Relaxed structures: MoCo2B4

The outermost plane of Co on both faces of a (001) film of MoCo2B4 was replaced by Mn, Fe or Ni. The film has 14 atoms in its cell. They relaxed, at the in-plane lattice that an earlier step gave it.

A (001) film of MoCo2B4, about 12 Å thick, relaxed in PBEsol (VASP):
14
Lattice="3.0315 0 0 0 3.0063 0 0 0 23.7585" pbc="T T F"
Co 1.516 1.503 6.586
B 0 0 6.855
B 0 1.503 7.845
Mo 1.516 0 8.797
B 0 1.503 9.708
B 0 0 10.664
Co 1.516 1.503 11.09
Co 0 0 12.669
B 1.516 1.503 13.095
B 1.516 0 14.05
Mo 0 1.503 14.962
B 1.516 0 15.913
B 1.516 1.503 16.904
Co 0 0 17.173

A (001) film of MoCo2B4, about 12 Å thick, with Mn for the outermost Co, spin-polarized, relaxed in PBEsol (VASP):
14
Lattice="3.0315 0 0 0 3.0063 0 0 0 23.5875" pbc="T T F"
Mn 1.516 1.503 6.411
B 0 0 6.715
B 0 1.503 7.749
Mo 1.516 0 8.702
B 0 1.503 9.62
B 0 0 10.576
Co 1.516 1.503 11.008
Co 0 0 12.579
B 1.516 1.503 13.012
B 1.516 0 13.967
Mo 0 1.503 14.886
B 1.516 0 15.838
B 1.516 1.503 16.873
Mn 0 0 17.176

A (001) film of MoCo2B4, about 12 Å thick, with Fe for the outermost Co, spin-polarized, relaxed in PBEsol (VASP):
14
Lattice="3.0315 0 0 0 3.0063 0 0 0 23.5875" pbc="T T F"
Fe 1.516 1.503 6.43
B 0 0 6.747
B 0 1.503 7.761
Mo 1.516 0 8.71
B 0 1.503 9.621
B 0 0 10.578
Co 1.516 1.503 11.005
Co 0 0 12.582
B 1.516 1.503 13.01
B 1.516 0 13.966
Mo 0 1.503 14.878
B 1.516 0 15.827
B 1.516 1.503 16.841
Fe 0 0 17.157

A (001) film of MoCo2B4, about 12 Å thick, with Ni for the outermost Co, relaxed in PBEsol (VASP):
14
Lattice="3.0315 0 0 0 3.0063 0 0 0 23.5875" pbc="T T F"
Ni 1.516 1.503 6.476
B 0 0 6.804
B 0 1.503 7.76
Mo 1.516 0 8.718
B 0 1.503 9.626
B 0 0 10.587
Co 1.516 1.503 10.998
Co 0 0 12.589
B 1.516 1.503 13.001
B 1.516 0 13.962
Mo 0 1.503 14.869
B 1.516 0 15.828
B 1.516 1.503 16.784
Ni 0 0 17.112
